Relaxed structures: Sr2HfTiO6

A uniaxial stress strained Sr2HfTiO6 along [001]. Positive strain is tensile. The atoms and the rest of the lattice relaxed, so that the only stress is the imposed one.

Sr2HfTiO6 (P4/m), unstable to distortion according to a learned potential, relaxed in PBEsol (Quantum ESPRESSO):
{"group": "P4/m", "cell": {"a": 5.596, "c": 4.053}, "sites": [["Hf", "1d", 0.5, 0.5, 0.5], ["O", "1a", 0, 0, 0], ["O", "1c", 0.5, 0.5, 0], ["O", "4k", 0.2013, 0.2842, 0.5], ["Sr", "2e", 0, 0.5, 0], ["Ti", "1b", 0, 0, 0.5]]}

Sr2HfTiO6 (P4/m), -0.5% uniaxial strain along [001], relaxed in PBEsol (Quantum ESPRESSO):
{"group": "P4/m", "cell": {"a": 5.604, "c": 4.033}, "sites": [["Hf", "1d", 0.5, 0.5, 0.5], ["O", "1a", 0, 0, 0], ["O", "1c", 0.5, 0.5, 0], ["O", "4k", 0.2024, 0.2832, 0.5], ["Sr", "2e", 0, 0.5, 0], ["Ti", "1b", 0, 0, 0.5]]}

Sr2HfTiO6 (P4/m), -1% uniaxial strain along [001], relaxed in PBEsol (Quantum ESPRESSO):
{"group": "P4/m", "cell": {"a": 5.612, "c": 4.013}, "sites": [["Hf", "1d", 0.5, 0.5, 0.5], ["O", "1a", 0, 0, 0], ["O", "1c", 0.5, 0.5, 0], ["O", "4k", 0.2036, 0.2821, 0.5], ["Sr", "2e", 0, 0.5, 0], ["Ti", "1b", 0, 0, 0.5]]}

Sr2HfTiO6 (P4/m), -1.5% uniaxial strain along [001], relaxed in PBEsol (Quantum ESPRESSO):
{"group": "P4/m", "cell": {"a": 5.62, "c": 3.993}, "sites": [["Hf", "1d", 0.5, 0.5, 0.5], ["O", "1a", 0, 0, 0], ["O", "1c", 0.5, 0.5, 0], ["O", "4k", 0.2047, 0.281, 0.5], ["Sr", "2e", 0, 0.5, 0], ["Ti", "1b", 0, 0, 0.5]]}

Sr2HfTiO6 (P4/m), -1.5% uniaxial strain along [001], other dimensions held, relaxed in PBEsol (Quantum ESPRESSO):
{"group": "P4/m", "cell": {"a": 5.596, "c": 3.993}, "sites": [["Hf", "1d", 0.5, 0.5, 0.5], ["O", "1a", 0, 0, 0], ["O", "1c", 0.5, 0.5, 0], ["O", "4k", 0.2029, 0.2827, 0.5], ["Sr", "2e", 0, 0.5, 0], ["Ti", "1b", 0, 0, 0.5]]}
